Relaxed structures: TaC

Films of TaC with (001) faces were cut to different thicknesses. Each has the bulk's composition, and bare surfaces. The in-plane lattice was held at the bulk's, and all atoms relaxed.

The (001) surface of TaC (Fm-3m), 13.3 Å film, relaxed in PBEsol (GPAW):
12
Lattice="3.142 0 0 0 3.142 0 0 0 24.1041" pbc="T T F"
C 0 0 6.437
Ta 1.571 1.571 6.632
C 1.571 1.571 8.701
Ta 0 0 8.755
Ta 1.571 1.571 10.912
C 0 0 10.966
C 1.571 1.571 13.138
Ta 0 0 13.192
Ta 1.571 1.571 15.349
C 0 0 15.403
Ta 0 0 17.472
C 1.571 1.571 17.667
